Relaxed structures: Pt4SiGe3

In Pt4SiGe3, every Ge atom was replaced by Sn, Hf or Pb. Each began in the structure of Pt4SiGe3, and the atoms and the lattice relaxed within its symmetry.

Pt4SiSn3 (Pm), relaxed in PBEsol (VASP):
{"group": "Pm", "cell": {"a": 6.17, "b": 3.787, "c": 6.244, "beta": 90.42}, "sites": [["Pt", "1a", 0.5174, 0, 0.3015], ["Pt", "1a", 0.9864, 0, 0.1624], ["Pt", "1b", 0.5197, 0.5, 0.7152], ["Pt", "1b", 0.9676, 0.5, 0.8146], ["Si", "1a", 0.6859, 0, 0.9145], ["Sn", "1a", 0.2014, 0, 0.5973], ["Sn", "1b", 0.3041, 0.5, 0.0877], ["Sn", "1b", 0.8175, 0.5, 0.4068]]}

Pt4SiHf3 (Pm), relaxed in PBEsol (VASP):
{"group": "Pm", "cell": {"a": 5.231, "b": 4.23, "c": 6.355, "beta": 97.84}, "sites": [["Hf", "1a", 0.6257, 0, 0.1807], ["Hf", "1b", 0.1569, 0.5, 0.3202], ["Hf", "1b", 0.2834, 0.5, 0.8149], ["Pt", "1a", 0.1183, 0, 0.0188], ["Pt", "1a", 0.3881, 0, 0.556], ["Pt", "1b", 0.7234, 0.5, 0.516], ["Pt", "1b", 0.7724, 0.5, 0.9695], ["Si", "1a", 0.9318, 0, 0.6239]]}

Pt4SiPb3 (Pm), relaxed in PBEsol (VASP):
{"group": "Pm", "cell": {"a": 6.586, "b": 3.688, "c": 6.602, "beta": 92.8}, "sites": [["Pb", "1a", 0.2319, 0, 0.4001], ["Pb", "1b", 0.2806, 0.5, 0.9094], ["Pb", "1b", 0.8118, 0.5, 0.5809], ["Pt", "1a", 0.5326, 0, 0.7343], ["Pt", "1a", 0.9626, 0, 0.8561], ["Pt", "1b", 0.5366, 0.5, 0.2534], ["Pt", "1b", 0.9494, 0.5, 0.1833], ["Si", "1a", 0.6944, 0, 0.0823]]}

Pt4SiPb3 (Pm), held on the lattice of Pt4SiGe3, relaxed in r2SCAN (VASP):
{"group": "Pm", "cell": {"a": 5.754, "b": 3.671, "c": 6.101, "beta": 90.18}, "sites": [["Pb", "1a", 0.1892, 0, 0.6031], ["Pb", "1b", 0.32, 0.5, 0.0878], ["Pb", "1b", 0.8342, 0.5, 0.4059], ["Pt", "1a", 0.5237, 0, 0.3106], ["Pt", "1a", 0.9946, 0, 0.1534], ["Pt", "1b", 0.5095, 0.5, 0.6994], ["Pt", "1b", 0.9504, 0.5, 0.8305], ["Si", "1a", 0.6784, 0, 0.9093]]}

Pt4SiPb3 (Pm), held on the lattice of Pt4SiGe3, relaxed in PBEsol (VASP):
{"group": "Pm", "cell": {"a": 5.714, "b": 3.669, "c": 6.054, "beta": 90.18}, "sites": [["Pb", "1a", 0.1859, 0, 0.6061], ["Pb", "1b", 0.3236, 0.5, 0.0883], ["Pb", "1b", 0.8372, 0.5, 0.4037], ["Pt", "1a", 0.5244, 0, 0.3146], ["Pt", "1a", 0.9979, 0, 0.1522], ["Pt", "1b", 0.5075, 0.5, 0.6947], ["Pt", "1b", 0.9477, 0.5, 0.8327], ["Si", "1a", 0.6758, 0, 0.9077]]}
